Relaxed structures: SnGe4STe4

In SnGe4STe4, every Ge atom was replaced by Cd or Pb. Each began in the structure of SnGe4STe4, and the atoms and the lattice relaxed within its symmetry.

SnGe4STe4 (R3m), relaxed in rev-vdW-DF2 (VASP):
{"group": "R3m", "cell": {"a": 4.192, "c": 53.299}, "sites": [["Ge", "3a", 0, 0, 0.0029], ["Ge", "3a", 0, 0, 0.2017], ["Ge", "3a", 0, 0, 0.6024], ["Ge", "3a", 0, 0, 0.8007], ["S", "3a", 0, 0, 0.0996], ["Sn", "3a", 0, 0, 0.4082], ["Te", "3a", 0, 0, 0.2974], ["Te", "3a", 0, 0, 0.4958], ["Te", "3a", 0, 0, 0.6979], ["Te", "3a", 0, 0, 0.8968]]}

SnGe4STe4 (R3m), relaxed in LDA (SIESTA):
{"group": "R3m", "cell": {"a": 4.155, "c": 51.736}, "sites": [["Ge", "3a", 0, 0, 0.2004], ["Ge", "3a", 0, 0, 0.3982], ["Ge", "3a", 0, 0, 0.7992], ["Ge", "3a", 0, 0, 0.9973], ["S", "3a", 0, 0, 0.8993], ["Sn", "3a", 0, 0, 0.592], ["Te", "3a", 0, 0, 0.1028], ["Te", "3a", 0, 0, 0.3011], ["Te", "3a", 0, 0, 0.5041], ["Te", "3a", 0, 0, 0.7019]]}

SnCd4STe4 (R3m), relaxed in LDA (SIESTA):
{"group": "R3m", "cell": {"a": 4.183, "c": 50.786}, "sites": [["Cd", "3a", 0, 0, 0.203], ["Cd", "3a", 0, 0, 0.4007], ["Cd", "3a", 0, 0, 0.8018], ["Cd", "3a", 0, 0, 0.9995], ["S", "3a", 0, 0, 0.8966], ["Sn", "3a", 0, 0, 0.5941], ["Te", "3a", 0, 0, 0.1009], ["Te", "3a", 0, 0, 0.2983], ["Te", "3a", 0, 0, 0.5026], ["Te", "3a", 0, 0, 0.699]]}

SnPb4STe4 (R3m), relaxed in LDA (SIESTA):
{"group": "R3m", "cell": {"a": 4.438, "c": 54.234}, "sites": [["Pb", "3a", 0, 0, 0.004], ["Pb", "3a", 0, 0, 0.1973], ["Pb", "3a", 0, 0, 0.6006], ["Pb", "3a", 0, 0, 0.7939], ["S", "3a", 0, 0, 0.0988], ["Sn", "3a", 0, 0, 0.406], ["Te", "3a", 0, 0, 0.3022], ["Te", "3a", 0, 0, 0.4956], ["Te", "3a", 0, 0, 0.7059], ["Te", "3a", 0, 0, 0.899]]}

SnCd4STe4 (R3m), held on the lattice of SnGe4STe4, relaxed in rev-vdW-DF2 (VASP):
{"group": "R3m", "cell": {"a": 4.191, "c": 53.379}, "sites": [["Cd", "3a", 0, 0, 0.2029], ["Cd", "3a", 0, 0, 0.4005], ["Cd", "3a", 0, 0, 0.8018], ["Cd", "3a", 0, 0, 0.9994], ["S", "3a", 0, 0, 0.8971], ["Sn", "3a", 0, 0, 0.5944], ["Te", "3a", 0, 0, 0.1008], ["Te", "3a", 0, 0, 0.2981], ["Te", "3a", 0, 0, 0.5026], ["Te", "3a", 0, 0, 0.6989]]}

SnCd4STe4 (R3m), held on the lattice of SnGe4STe4, relaxed in LDA (SIESTA):
{"group": "R3m", "cell": {"a": 4.154, "c": 51.84}, "sites": [["Cd", "3a", 0, 0, 0.203], ["Cd", "3a", 0, 0, 0.4006], ["Cd", "3a", 0, 0, 0.8018], ["Cd", "3a", 0, 0, 0.9996], ["S", "3a", 0, 0, 0.8965], ["Sn", "3a", 0, 0, 0.5943], ["Te", "3a", 0, 0, 0.1008], ["Te", "3a", 0, 0, 0.2984], ["Te", "3a", 0, 0, 0.5025], ["Te", "3a", 0, 0, 0.6991]]}
